Relaxed structures: Sc3C

Superlattices of Sc3C and Sc3B were built with (11-20) interfaces. Each has n planes of C and then n of B, and n was varied. Each stands free: its atoms and lattice relaxed, so the two kinds of layer share one in-plane lattice. The two pure crystals are given unstrained, in the same structure.

Sc6BC (P2/m), 1 + 1 superlattice, relaxed in r2SCAN (VASP):
{"group": "P2/m", "cell": {"a": 6.073, "b": 3.253, "c": 8.468, "beta": 99.02}, "sites": [["B", "1g", 0.5, 0, 0.5], ["C", "1f", 0, 0.5, 0.5], ["Sc", "1a", 0, 0, 0], ["Sc", "1e", 0.5, 0.5, 0], ["Sc", "2m", 0.1936, 0, 0.6471], ["Sc", "2n", 0.2742, 0.5, 0.3421]]}

Sc3B (R-3m), unstable to distortion according to a learned potential, relaxed in PBEsol (VASP):
{"group": "R-3m", "cell": {"a": 3.255, "c": 25.812}, "sites": [["B", "3b", 0, 0, 0.5], ["Sc", "3a", 0, 0, 0], ["Sc", "6c", 0, 0, 0.2239]]}

Sc3B (R-3m), unstable to distortion according to a learned potential, relaxed in r2SCAN (VASP):
{"group": "R-3m", "cell": {"a": 3.342, "c": 25.978}, "sites": [["B", "3b", 0, 0, 0.5], ["Sc", "3a", 0, 0, 0], ["Sc", "6c", 0, 0, 0.222]]}
